Relaxed structures: Mg3HgS4

One point defect at a time was put into Mg3HgS4: Mg vacancy (site 2 of 2); S vacancy (next to 1 Hg and 5 Mg); Hg vacancy. The perfect cell has 32 atoms. Its lattice was held, and the atoms relaxed.

Mg3HgS4 (Cmmm), relaxed in r2SCAN+D3(BJ):
{"group": "Cmmm", "cell": {"a": 7.452, "b": 10.55, "c": 3.728}, "sites": [["Hg", "2a", 0, 0, 0], ["Mg", "2b", 0, 0.5, 0], ["Mg", "4f", 0.25, 0.25, 0.5], ["S", "4h", 0.2379, 0.5, 0.5], ["S", "4i", 0, 0.2563, 0]]}

A neutral Mg vacancy (site 2 of 2) in Mg3HgS4 (Cmmm), 32-atom cell, relaxed in r2SCAN:
{"group": "C2/m", "cell": {"a": 14.993, "b": 7.501, "c": 12.998, "beta": 125.22}, "sites": [["Hg", "8j", 0.0009, 0.2595, 0.2555], ["Mg", "2a", 0, 0, 0], ["Mg", "2b", 0, 0.5, 0], ["Mg", "2c", 0, 0, 0.5], ["Mg", "4i", 0.2465, 0, 0.9944], ["Mg", "4i", 0.2493, 0.5, 0.5033], ["Mg", "8j", 0.2392, 0.2551, 0.7336], ["S", "4i", 0.138, 0, 0.2449], ["S", "4i", 0.1395, 0, 0.7502], ["S", "4i", 0.1407, 0.5, 0.2464], ["S", "4i", 0.1497, 0.5, 0.7712], ["S", "8j", 0.1147, 0.2501, 0.9817], ["S", "8j", 0.1248, 0.2388, 0.489]]}

A neutral Mg vacancy (site 2 of 2) in Mg3HgS4 (Cmmm), 32-atom cell, relaxed in PBEsol:
{"group": "C2/m", "cell": {"a": 14.854, "b": 7.462, "c": 12.93, "beta": 125.06}, "sites": [["Hg", "8j", 0.0009, 0.2587, 0.2554], ["Mg", "2a", 0, 0, 0], ["Mg", "2b", 0, 0.5, 0], ["Mg", "2c", 0, 0, 0.5], ["Mg", "4i", 0.2466, 0, 0.994], ["Mg", "4i", 0.2488, 0.5, 0.5028], ["Mg", "8j", 0.2404, 0.2555, 0.7356], ["S", "4i", 0.1359, 0, 0.2448], ["S", "4i", 0.1384, 0, 0.7505], ["S", "4i", 0.1394, 0.5, 0.2467], ["S", "4i", 0.1481, 0.5, 0.7712], ["S", "8j", 0.1155, 0.2499, 0.9833], ["S", "8j", 0.1247, 0.239, 0.4897]]}

A neutral Mg vacancy (site 2 of 2) in Mg3HgS4 (Cmmm), 32-atom cell, relaxed in r2SCAN+D3(BJ):
{"group": "C2/m", "cell": {"a": 14.903, "b": 7.456, "c": 12.916, "beta": 125.24}, "sites": [["Hg", "8j", 0.0008, 0.2591, 0.7556], ["Mg", "2a", 0, 0, 0], ["Mg", "2c", 0, 0, 0.5], ["Mg", "2d", 0, 0.5, 0.5], ["Mg", "4i", 0.2468, 0, 0.4947], ["Mg", "4i", 0.249, 0.5, 0.0029], ["Mg", "8j", 0.2406, 0.2551, 0.2358], ["S", "4i", 0.1366, 0, 0.745], ["S", "4i", 0.139, 0, 0.2506], ["S", "4i", 0.1396, 0.5, 0.7465], ["S", "4i", 0.1484, 0.5, 0.27], ["S", "8j", 0.116, 0.25, 0.4843], ["S", "8j", 0.1252, 0.2396, 0.9908]]}

A neutral S vacancy (next to 1 Hg and 5 Mg) in Mg3HgS4 (Cmmm), 32-atom cell, relaxed in r2SCAN:
{"group": "Fmm2", "cell": {"a": 7.501, "b": 14.993, "c": 21.237}, "sites": [["Hg", "4a", 0, 0, 0.0695], ["Hg", "4a", 0, 0, 0.4977], ["Hg", "8c", 0, 0.2494, 0.2504], ["Mg", "4a", 0, 0, 0.253], ["Mg", "4a", 0, 0, 0.7491], ["Mg", "8c", 0, 0.2498, 0.9975], ["Mg", "16e", 0.2301, 0.1325, 0.6208], ["Mg", "16e", 0.2429, 0.1213, 0.8776], ["S", "4a", 0, 0, 0.3692], ["S", "4a", 0, 0, 0.6262], ["S", "4a", 0, 0, 0.8672], ["S", "8c", 0, 0.2432, 0.1204], ["S", "8c", 0, 0.2499, 0.3739], ["S", "16e", 0.245, 0.1169, 0.2412], ["S", "16e", 0.2479, 0.1312, 0.4991]]}

A neutral S vacancy (next to 1 Hg and 5 Mg) in Mg3HgS4 (Cmmm), 32-atom cell, relaxed in PBEsol:
{"group": "Fmm2", "cell": {"a": 7.462, "b": 14.854, "c": 21.168}, "sites": [["Hg", "4a", 0, 0, 0.0677], ["Hg", "4a", 0, 0, 0.4976], ["Hg", "8c", 0, 0.25, 0.7501], ["Mg", "4a", 0, 0, 0.2522], ["Mg", "4a", 0, 0, 0.7498], ["Mg", "8c", 0, 0.2496, 0.4978], ["Mg", "16e", 0.2316, 0.1316, 0.6209], ["Mg", "16e", 0.244, 0.1217, 0.8768], ["S", "4a", 0, 0, 0.3689], ["S", "4a", 0, 0, 0.6271], ["S", "4a", 0, 0, 0.8676], ["S", "8c", 0, 0.2428, 0.1206], ["S", "8c", 0, 0.2493, 0.3741], ["S", "16e", 0.2452, 0.1181, 0.242], ["S", "16e", 0.2489, 0.1298, 0.4992]]}

A neutral S vacancy (next to 1 Hg and 5 Mg) in Mg3HgS4 (Cmmm), 32-atom cell, relaxed in r2SCAN+D3(BJ):
{"group": "Fmm2", "cell": {"a": 7.456, "b": 14.903, "c": 21.099}, "sites": [["Hg", "4a", 0, 0, 0.5026], ["Hg", "4a", 0, 0, 0.9306], ["Hg", "8c", 0, 0.2498, 0.7497], ["Mg", "4a", 0, 0, 0.2505], ["Mg", "4a", 0, 0, 0.7477], ["Mg", "8c", 0, 0.2498, 0.5025], ["Mg", "16e", 0.231, 0.132, 0.3792], ["Mg", "16e", 0.2433, 0.1214, 0.1229], ["S", "4a", 0, 0, 0.1321], ["S", "4a", 0, 0, 0.3736], ["S", "4a", 0, 0, 0.6311], ["S", "8c", 0, 0.2433, 0.8795], ["S", "8c", 0, 0.2496, 0.6259], ["S", "16e", 0.2452, 0.1168, 0.7583], ["S", "16e", 0.2491, 0.1308, 0.5009]]}

A neutral Hg vacancy in Mg3HgS4 (Cmmm), 32-atom cell, spin-polarized, relaxed in r2SCAN:
{"group": "Fmmm", "cell": {"a": 7.501, "b": 14.993, "c": 21.237}, "sites": [["Hg", "4b", 0, 0, 0.5], ["Hg", "8c", 0, 0.25, 0.25], ["Mg", "8h", 0, 0.249, 0.5], ["Mg", "8i", 0, 0, 0.2464], ["Mg", "32p", 0.2436, 0.1215, 0.1228], ["S", "8i", 0, 0, 0.1284], ["S", "8i", 0, 0, 0.3701], ["S", "16k", 0.25, 0.1194, 0.25], ["S", "16m", 0, 0.2491, 0.1244], ["S", "16o", 0.2396, 0.1316, 0.5]]}

A neutral Hg vacancy in Mg3HgS4 (Cmmm), 32-atom cell, spin-polarized, relaxed in PBEsol:
{"group": "Fmmm", "cell": {"a": 7.462, "b": 14.854, "c": 21.168}, "sites": [["Hg", "4b", 0, 0, 0.5], ["Hg", "8c", 0, 0.25, 0.25], ["Mg", "8h", 0, 0.2487, 0.5], ["Mg", "8i", 0, 0, 0.2466], ["Mg", "32p", 0.2451, 0.1221, 0.1227], ["S", "8i", 0, 0, 0.1292], ["S", "8i", 0, 0, 0.3679], ["S", "16k", 0.25, 0.1222, 0.25], ["S", "16m", 0, 0.2493, 0.1233], ["S", "16o", 0.239, 0.1292, 0.5]]}

A neutral Hg vacancy in Mg3HgS4 (Cmmm), 32-atom cell, spin-polarized, relaxed in r2SCAN+D3(BJ):
{"group": "Fmmm", "cell": {"a": 7.456, "b": 14.903, "c": 21.099}, "sites": [["Hg", "4b", 0, 0, 0.5], ["Hg", "8c", 0, 0.25, 0.25], ["Mg", "8h", 0, 0.2495, 0.5], ["Mg", "8i", 0, 0, 0.2457], ["Mg", "32p", 0.2437, 0.1213, 0.1229], ["S", "8i", 0, 0, 0.127], ["S", "8i", 0, 0, 0.3709], ["S", "16k", 0.25, 0.1183, 0.25], ["S", "16m", 0, 0.2496, 0.1251], ["S", "16o", 0.241, 0.1321, 0.5]]}
